K2TeI2Br2 (Fmmm)

K2TeI2Br2 was built from K2TeI4 (I4/mmm) by replacing 50% of the I by Br in an ordered pattern.

HSE06: hybrid DFT (VASP), gave the structure
r2SCAN: meta-GGA DFT (VASP), relaxed for itself
PET-MAD-S 1.6: machine-learned potential, relaxed for itself

Computing times, on virtual CPUs of a shared Intel Xeon server
Method | k-points | One run
HSE06 (VASP) | 2×2×2 | not given
r2SCAN (VASP) | 4×4×4 | not given
SCAN (GPAW) | 4×4×4 | 5 min on 2 CPUs
TM (VASP) | 4×4×4 | not given
DD-r2SCANH (VASP) | 3×3×3 | not given
PET-MAD-S 1.6 | n/a | under 1 s on 1 CPU
One run is the wall time to compute the 7-atom cell from scratch, at fixed geometry with those k-points, plus any analysis of its bands, orbitals and charges, which differs between methods. One run of DD-r2SCANH (VASP) leaves out the run for its permittivity. Semilocal runs correct the energies, forces and stresses of HSE06 (VASP) for a coarse k-mesh, and a single run's time leaves them out.

Spin-orbit coupling is left out of the properties listed below, though the crystal holds I and Te. The formation energy's elemental references include the Br2 molecule and the I2 molecule. The HSE06 k-mesh is coarse, which can put its gap about 0.1 eV off.

The crystal is orthorhombic (Fmmm). Its primitive cell in JSON:
{"lattice_angstrom": [[-3.7106, 3.7106, 4.4822], [3.7106, -3.7106, 4.4822], [4.3151, 4.3151, -4.4822]], "species": ["K", "K", "Te", "Br", "Br", "I", "I"], "fractional": [[0.75, 0.25, 0.5], [0.25, 0.75, 0.5], [0.0, 0.0, 0.0], [0.2259, 0.2259, 0.4519], [0.7741, 0.7741, 0.5481], [0.2813, 0.7187, 0.0], [0.7187, 0.2813, 0.0]]}

At 0 K, PBEsol in the program VASP finds no imaginary vibration at the zone centre.

Property | HSE06 | r2SCAN | PET-MAD-S 1.6
Band gap (eV) | 2.36 | 1.57 | n/a
Formation energy (eV/atom) | −1.151 | −1.270 | −1.290
Volume per atom (Å³) | 41.01 | 39.54 | 39.42
Bulk modulus (GPa) | 9 | 11 | 11

In HSE06 the gap is indirect; the valence edge is mainly Te p and I p. The hybrid DD-r2SCANH in the program VASP disagrees on the band gap, giving 3.15 eV. Local-orbital PBEsol+D3 in the program SIESTA disagrees on the band gap, giving 0.96 eV.